Crystal record: Ti4Co5Al (P4/mmm)

This crystal was built from Ti4Co5Cu (P4/mmm; itself made from Ti4Co5Ni by substitution) by replacing Cu by Al. The last PBEsol run on this cell left a force of 0.07 eV/Å and a stress of 1.4 GPa, so it isn't at rest in the electronic state that this run found.

Method
VASP relaxed the cell in PBEsol, with PBE PAW potentials (Al, Ti_sv, Co), a 500 eV cutoff, Gaussian smearing of 0.1 eV. A copy was also relaxed with the machine-learned potential PET-OMat-S.

Computing times, on virtual CPUs of a shared server
Method | k-points | One run
PBEsol (VASP) | 10×10×2 | 3.6 min on 12 CPUs
PET-OMat-S | n/a | under 1 s on 1 CPU
One run is the wall time to compute the 10-atom cell from scratch, at fixed geometry with those k-points, plus any analysis of its bands, orbitals and charges, which differs between methods.

The density of states is a broadened average over interpolated bands, and can be 20% or more from the value at the Fermi level itself. The spins were started parallel, and another order may lie lower. A review of the runs doubts the density of states and formation energy from PBEsol (VASP), as the run may have ended in a false, metastable or unconverged electronic or spin state.

Structure
The crystal is tetragonal (P4/mmm). Its primitive cell in fractional coordinates:
a, b, c = 2.927, 2.927, 14.501 Å; α, β, γ = 90°, 90°, 90°
Ti 0.5 0.5 0.1944
Ti 0.5 0.5 0.3985
Ti 0.5 0.5 0.6015
Ti 0.5 0.5 0.8056
Co 0 0 0.9022
Co 0 0 0.0978
Co 0 0 0.2946
Co 0 0 0.5
Co 0 0 0.7054
Al 0.5 0.5 0

Properties
Formation energy (eV/atom): PBEsol gives −0.467, PET-OMat-S gives −0.454
Volume per atom (Å³): PBEsol gives 12.42, PET-OMat-S gives 12.95
Bulk modulus (GPa): PET-OMat-S gives 155
Density of states at E_F (states/eV per atom): PBEsol gives 1.15

It has no band gap in PBEsol, and the states at the Fermi level are mainly Co d and Ti d. In GPAW, PBEsol converged to another spin state.

Stability
At 0 K, PET-OMat-S finds no imaginary vibration in a supercell of 40 atoms.